Relaxed structures: InGaAl2O6

In InGaAl2O6, a fraction x of the Al atoms was replaced by Sc. Every composition used one cell of 10 atoms with 2 of these sites, and the atoms and the lattice relaxed.

InGaScAlO6 (R3), relaxed in PBE (VASP):
{"group": "R3", "cell": {"a": 5.219, "c": 13.745}, "sites": [["Al", "3a", 0, 0, 0.1477], ["Ga", "3a", 0, 0, 0.6464], ["In", "3a", 0, 0, 0.8633], ["O", "9b", 0.0045, 0.6263, 0.4138], ["O", "9b", 0.0268, 0.3994, 0.9127], ["Sc", "3a", 0, 0, 0.363]]}
